Magnetic moments of Ho5CoPb3 (P63/mcm)

The starting structure is that of La5CoPb3 (P63/mcm), with La replaced by Ho.

Method
VASP relaxed the atoms and the lattice in PBE, with PBE PAW potentials (Co, Ho_3, Pb_d), a 520 eV cutoff, Gaussian smearing of 0.1 eV and 3×3×4 k-points along the computed cell's own vectors. The spins are collinear and spin–orbit coupling is left out, so no moment has an orbital part. An atom's moment is the part within a sphere round it, so the atoms' moments needn't add up to the cell's. In a test, a search of spin orders like the one below ended with antiparallel spins for three in four known antiferromagnets, and with parallel ones for seven in eight ferromagnets.

Computing times, on virtual CPUs of a shared server
Method | k-points | Work | Runs | Total CPU time
PBE (VASP) | 3×3×4 | 1 cell of 18 atoms, relaxed | 3 | 2.7 h
A total includes any relaxation, mostly from another method's geometry, and further runs for band edges, spin states, other properties or references, whose cells and meshes can differ.

The 4f electrons of Ho are frozen in the core, as in Ho³⁺, so no computed moment includes theirs. By Hund's rules the free ion has 10 μB, from spin and orbit together, and a crystal's field can lower that. The PBE formation energy is against the pure elements, each relaxed by the same method, and has no fitted corrections. In a test on known compounds, such values lay typically 0.05 eV per atom from measured enthalpies, and over 0.18 in one case of ten. It doesn't show whether the crystal is stable against other compounds.

Structure
The crystal is hexagonal, P63/mcm (No. 193), with a = 9.161 Å, c = 6.623 Å. These and the sites are of the conventional cell, and the computed one has 18 atoms.

Element | Site | Position | Spin moment in PBE, without the 4f electrons of Ho (μB)
Co | 2b | 0, 0, 0 | 0.13
Ho | 6g | 0, 0.2315, 1/4 | −0.02
Ho | 4d | 1/3, 2/3, 0 | 0.00
Pb | 6g | 0, 0.5966, 1/4 | 0.00

Results
Net spin moment of the 18-atom cell, without the 4f electrons of Ho: PBE gives 0.21 μB
Formation energy: PBE gives −0.466 eV/atom
Volume: PBE gives 26.74 Å³ per atom

In PBE the state given has parallel spins, and no gap or one of under 0.1 eV. Its spins started with sizes of 2.5 μB on Co. The crystal was first relaxed from a start with parallel spins, and one other pattern of signs was then tried at that geometry. The first state is the one given. The other had no atom with a moment of 0.1 μB or more, with a net moment of 0.00 μB for this cell, and lay within 1 meV per atom of Co of it, above or below. So small a difference leaves the true order open. The relaxation kept the symmetry of the atoms and their starting spins. Any distortions of under 0.02 Å were then averaged out.